Computed properties of Ti3CuAl2 (Pm)

The starting structure is that of Al (Fm-3m), with 1/2 of the Al replaced by Ti and 1/6 of the Al replaced by Cu in one ordered arrangement.

How was it computed?
Structure relaxed by PBEsol in our DFT code. Relaxed separately: r2SCAN (our DFT code).

Computing times, on virtual CPUs of a shared AMD EPYC server
Method | k-points | One run
PBEsol (our DFT code) | 8×12×5 | 55 s on 1 CPU
r2SCAN (our DFT code) | 8×12×5 | 88 s on 1 CPU
mBEEF (VASP) | 8×12×5 | not given
HSE06 (our DFT code) | 7×10×4 | 2.2 min on 2 CPUs
HSE12+SOC (our DFT code) | 7×10×4 | 5.4 min on 8 CPUs
One run is the wall time to compute the 6-atom cell from scratch, at fixed geometry with those k-points, plus any analysis of its bands, orbitals and charges, which differs between methods.

The plasma energy is the unscreened one, from the bands' slopes on the Fermi surface, which was sampled on a fine grid of its own, and not on the k-mesh. It is not the plasmon's energy, which is shifted by transitions between bands. Among metals that have been measured, Drude fits to optical data mostly come within 10% of such values for simple and noble metals. They are up to about 40% lower for transition metals and their compounds, and lower still for strongly correlated ones. The mean over directions is a root mean square. The resistivity is only the part that phonons cause in a perfect, ordered crystal, by the Boltzmann equation with harmonic phonons and no thermal expansion. In tests, half of 74 compounds measured 1.1 to 2 times r2SCAN's value, or 1.2 to 2.1 times PBEsol's, in part from their defects. A quarter measured more, carbides often several times as much, and a few about a third less than was computed. The mean over directions is the inverse of the mean conductivity, and is near a polycrystal's value.

What does the calculation predict?
Property | PBEsol | r2SCAN
Formation energy (eV/atom) | −0.212 | −0.220
Volume per atom (Å³) | 15.30 | 15.60
Resistivity from phonons at 300 K (mean over directions), in μΩ cm | 72.2 | 76.1
Drude plasma energy (mean over directions), in eV | 2.59 | 2.56

It has no band gap in PBEsol, and the states at the Fermi level are mainly Ti d. It has none in HSE06 or HSE12+SOC either. The machine-learned potential PET-OMAD-S has no result, as it relaxes the parent to another structure. The force field EAM has no result, as it relaxes the parent to another structure.

What is known of its stability?
At 0 K, PBEsol finds no imaginary vibration in a supercell of 180 atoms.

Where are the atoms?
data_Ti3CuAl2
_symmetry_space_group_name_H-M 'Pm'
_symmetry_Int_Tables_number 6
_cell_length_a 4.683
_cell_length_b 2.907
_cell_length_c 6.798
_cell_angle_alpha 90
_cell_angle_beta 97.22
_cell_angle_gamma 90
loop_
_atom_site_label
_atom_site_fract_x
_atom_site_fract_y
_atom_site_fract_z
Al1 0.4919 0.5 0.9822
Al2 0.8026 0.5 0.6597
Ti1 0.0071 0 0.0119
Ti2 0.2114 0.5 0.3509
Ti3 0.6872 0 0.3157
Cu1 0.2998 0 0.6794